Relaxed structures: CsRbHOCl

Biaxial strain was applied to CsRbHOCl in the (001) plane. Positive strain is tensile. Indices refer to the conventional cell of the ordered crystal (P1). The atoms and the rest of the lattice relaxed, so that the only stress is the imposed one.

CsRbHOCl (P1), relaxed in r2SCAN (VASP) (doubtful):
5
Lattice="0.0261 -4.4828 -0.011 4.4906 -0.0017 -0.0157 1.0715 -1.1108 6.7777" pbc="T T T"
O 2.289 -2.252 0.219
Rb 2.301 -2.264 2.843
Cl 4.545 -4.491 3.594
H 3.517 -3.512 6.053
Cs 1.141 -1.16 6.754

CsRbHOCl (P1), relaxed in PBEsol (our DFT code):
5
Lattice="0.024 -4.4275 0.0008 4.4339 0 -0.0014 1.079 -1.1142 6.6971" pbc="T T T"
O 2.257 -2.219 0.225
Rb 2.275 -2.237 2.818
Cl 4.486 -4.433 3.596
H 3.51 -3.503 5.977
Cs 1.149 -1.163 6.678

CsRbHOCl (P1), relaxed in GAM (VASP):
5
Lattice="0.0218 -4.5479 -0.078 4.5607 0.0034 -0.0965 0.965 -1.0252 6.8667" pbc="T T T"
O 2.269 -2.236 0.16
Rb 2.352 -2.306 2.825
Cl 4.643 -4.574 3.435
H 3.389 -3.418 6.096
Cs 0.99 -1.038 6.855

CsRbHOCl (P1), relaxed in r2SCAN+D3(BJ) (our DFT code):
5
Lattice="0.0295 -4.4443 0.0142 4.462 -0.0053 -0.0165 1.0643 -1.1401 6.7048" pbc="T T T"
O 2.277 -2.245 0.221
Rb 2.282 -2.237 2.831
Cl 4.514 -4.441 3.594
H 3.502 -3.548 5.99
Cs 1.138 -1.21 6.676

CsRbHOCl (P1), -0.75% biaxial strain in the (001) plane, relaxed in r2SCAN (our DFT code):
5
Lattice="0.0253 -4.4535 -0.0054 4.4505 -0.0011 -0.0054 1.077 -1.1114 6.8403" pbc="T T T"
O 2.28 -2.246 0.237
Rb 2.281 -2.248 2.857
Cl 4.505 -4.461 3.652
H 3.497 -3.494 6.133
Cs 1.151 -1.162 6.803

CsRbHOCl (P1), -0.75% biaxial strain in the (001) plane, relaxed in PBEsol (our DFT code):
5
Lattice="0.0239 -4.3945 0.0167 4.4005 0 0.0104 1.0889 -1.1302 6.7441" pbc="T T T"
O 2.25 -2.215 0.244
Rb 2.258 -2.221 2.835
Cl 4.452 -4.399 3.665
H 3.502 -3.504 6.04
Cs 1.163 -1.185 6.71

CsRbHOCl (P1), -0.75% biaxial strain in the (001) plane, relaxed in GAM (VASP):
5
Lattice="0.0212 -4.5252 -0.0767 4.5175 0.0035 -0.0721 0.9895 -1.0192 6.9005" pbc="T T T"
O 2.263 -2.232 0.175
Rb 2.327 -2.292 2.838
Cl 4.595 -4.55 3.492
H 3.401 -3.397 6.142
Cs 1.025 -1.031 6.883

CsRbHOCl (P1), -0.75% biaxial strain in the (001) plane, relaxed in r2SCAN+D3(BJ) (our DFT code):
5
Lattice="0.0281 -4.4223 0.0215 4.4178 -0.0042 0.0091 1.092 -1.1454 6.751" pbc="T T T"
O 2.27 -2.242 0.243
Rb 2.262 -2.23 2.85
Cl 4.468 -4.424 3.665
H 3.511 -3.533 6.053
Cs 1.175 -1.213 6.71

CsRbHOCl (P1), -0.75% biaxial strain in the (001) plane, relaxed in HSE06 (our DFT code):
5
Lattice="0.0135 -4.4964 -0.0922 4.4917 0.011 -0.0955 0.9456 -0.987 6.98" pbc="T T T"
O 2.24 -2.209 0.178
Rb 2.318 -2.28 2.818
Cl 4.577 -4.529 3.484
H 3.303 -3.317 6.213
Cs 0.966 -0.988 6.974

CsRbHOCl (P1), +0.75% biaxial strain in the (001) plane, relaxed in r2SCAN (our DFT code):
5
Lattice="0.0258 -4.5209 -0.0323 4.5179 -0.0013 -0.0366 1.0474 -1.0891 6.7629" pbc="T T T"
O 2.289 -2.256 0.2
Rb 2.318 -2.285 2.826
Cl 4.578 -4.533 3.523
H 3.494 -3.501 6.026
Cs 1.109 -1.13 6.747

CsRbHOCl (P1), +0.75% biaxial strain in the (001) plane, relaxed in PBEsol (our DFT code):
5
Lattice="0.0242 -4.461 -0.0109 4.467 0 -0.0147 1.0672 -1.1053 6.6551" pbc="T T T"
O 2.262 -2.224 0.208
Rb 2.292 -2.255 2.802
Cl 4.52 -4.467 3.535
H 3.514 -3.511 5.922
Cs 1.133 -1.151 6.646

CsRbHOCl (P1), +0.75% biaxial strain in the (001) plane, relaxed in GAM (VASP):
5
Lattice="0.0216 -4.5942 -0.1083 4.5859 0.0028 -0.0875 0.9864 -0.9929 6.8303" pbc="T T T"
O 2.277 -2.234 0.148
Rb 2.365 -2.337 2.814
Cl 4.666 -4.633 3.381
H 3.435 -3.394 6.052
Cs 1.043 -5.586 6.715

CsRbHOCl (P1), +0.75% biaxial strain in the (001) plane, relaxed in r2SCAN+D3(BJ) (our DFT code):
5
Lattice="0.0286 -4.4891 0.0081 4.4847 -0.0042 -0.0298 1.0498 -1.1415 6.6662" pbc="T T T"
O 2.275 -2.257 0.207
Rb 2.297 -2.266 2.821
Cl 4.539 -4.491 3.54
H 3.496 -3.567 5.939
Cs 1.117 -1.207 6.646

CsRbHOCl (P1), +1.5% biaxial strain in the (001) plane, relaxed in r2SCAN (our DFT code) (doubtful):
5
Lattice="0.0261 -4.5546 -0.0425 4.5516 -0.0013 -0.0513 1.0343 -1.0829 6.7327" pbc="T T T"
O 2.293 -2.261 0.186
Rb 2.337 -2.304 2.813
Cl 4.615 -4.569 3.47
H 3.494 -3.51 5.984
Cs 1.091 -1.122 6.723

CsRbHOCl (P1), +1.5% biaxial strain in the (001) plane, relaxed in PBEsol (our DFT code):
5
Lattice="0.0244 -4.4942 -0.0247 4.5003 0 -0.028 1.0557 -1.0933 6.6219" pbc="T T T"
O 2.262 -2.224 0.191
Rb 2.312 -2.274 2.788
Cl 4.557 -4.503 3.479
H 3.516 -3.512 5.878
Cs 1.12 -1.137 6.619

CsRbHOCl (P1), +1.5% biaxial strain in the (001) plane, relaxed in GAM (VASP):
5
Lattice="0.0217 -4.6285 -0.1144 4.6201 0.0027 -0.093 0.9877 -0.994 6.7908" pbc="T T T"
O 2.281 -2.236 0.138
Rb 2.385 -2.357 2.807
Cl 4.7 -4.669 3.339
H 3.458 -3.416 6.01
Cs 1.026 -0.994 6.783

CsRbHOCl (P1), +1.5% biaxial strain in the (001) plane, relaxed in HSE06 (our DFT code):
5
Lattice="0.0154 -4.6007 -0.1752 4.5952 0.0086 -0.1619 0.8814 -0.8985 6.929" pbc="T T T"
Cs 0.019 -4.573 -0.159
O 2.24 -2.2 0.117
Rb 2.387 -2.354 2.749
Cl 4.708 -4.668 3.253
H 3.25 -3.225 6.104

CsRbHOCl (P1), +1.5% biaxial strain in the (001) plane, other dimensions held, relaxed in r2SCAN (our DFT code):
5
Lattice="0.0259 -4.5546 -0.0332 4.5514 -0.0013 -0.011 1.0938 -1.096 6.7998" pbc="T T T"
O 2.306 -2.26 0.221
Rb 2.351 -2.319 2.848
Cl 4.628 -4.588 3.55
H 3.559 -3.512 6.083
Cs 1.158 -1.124 6.784

CsRbHOCl (P1), +1.5% biaxial strain in the (001) plane, other dimensions held, relaxed in PBEsol (our DFT code):
5
Lattice="0.0244 -4.4942 0.0002 4.5002 0 -0.0013 1.0954 -1.1301 6.6971" pbc="T T T"
O 2.271 -2.233 0.228
Rb 2.327 -2.287 2.825
Cl 4.573 -4.518 3.564
H 3.553 -3.546 5.986
Cs 1.159 -1.172 6.688

CsRbHOCl (P1), +1.5% biaxial strain in the (001) plane, other dimensions held, relaxed in GAM (VASP):
5
Lattice="0.0219 -4.6285 -0.1092 4.6199 0.0033 -0.0737 1.0155 -1.0002 6.8663" pbc="T T T"
O 2.287 -2.24 0.161
Rb 2.398 -2.364 2.829
Cl 4.717 -4.679 3.4
H 3.478 -3.411 6.103
Cs 1.072 -5.623 6.75

CsRbHOCl (P1), +1.5% biaxial strain in the (001) plane, other dimensions held, relaxed in r2SCAN+D3(BJ) (our DFT code):
5
Lattice="0.0287 -4.5226 -0.0117 4.518 -0.0043 0.0131 1.1223 -1.1202 6.7058" pbc="T T T"
O 2.3 -2.252 0.226
Rb 2.329 -2.302 2.844
Cl 4.583 -4.551 3.569
H 3.594 -3.54 5.999
Cs 1.204 -1.161 6.685
